Computed properties of Cu3Ga3S3Te2Se (P31m)

Cu3Ga3S3Te2Se was built from InGaSSe (P3m1) by replacing 66.7% of the Se by Te in an ordered pattern, then replacing In by Cu.

Structure relaxed by r2SCAN+D3(BJ) in our DFT code. Relaxed separately: rVV10 (our DFT code).

Computing times, on virtual CPUs of a shared AMD EPYC server
Method | k-points | One run
r2SCAN+D3(BJ) (our DFT code) | 5×5×4 | 1.7 min on 1 CPU
rVV10 (our DFT code) | 5×5×4 | 59 s on 1 CPU
r2SCAN (VASP) | 5×5×4 | not given
mTASK (VASP) | 5×5×4 | not given
One run is the wall time to compute the 12-atom cell from scratch, at fixed geometry with those k-points, plus any analysis of its bands, orbitals and charges, which differs between methods.

An atom moved by 1.0 Å as the cell relaxed, so its bonds may not be those that it was built with. A machine-learned potential finds that this structure, once disturbed, distorts and gains at least 59 meV per atom. The formation energy's elemental references include the S8 molecule.

The crystal is trigonal (P31m). Its primitive cell in POSCAR format:
Cu3Ga3S3Te2Se
1.0
5.4794 -3.1635 0
-5.4794 -3.1635 0
0 0 -7.8073
S Ga Se Te Cu
3 3 1 2 3
Direct
0.0041 0.6667 0.5908
0.3293 0.3293 0.5908
0.6667 0.0041 0.5908
0.0014 0.0014 0.7253
0.3319 0.6667 0.7253
0.6667 0.3319 0.7253
0.6667 0.6667 0.2486
0 0.3333 0.0443
0.3333 0 0.0443
0.8983 0.8983 0.0202
0.435 0.6667 0.0202
0.6667 0.435 0.0202

At 0 K, r2SCAN+D3(BJ) finds no imaginary vibration at the zone centre, though rVV10 finds a vibration that is very soft or unstable.

Formation energy (eV/atom): r2SCAN+D3(BJ) gives −0.303, rVV10 gives −0.258
Volume per atom (Å³): r2SCAN+D3(BJ) gives 22.56, rVV10 gives 23.21
Bulk modulus (GPa): rVV10 gives 31
Shear modulus (GPa): rVV10 gives 14
Highest TO phonon at Γ (cm⁻¹): r2SCAN+D3(BJ) gives 339, rVV10 gives 310

It has no band gap in r2SCAN+D3(BJ).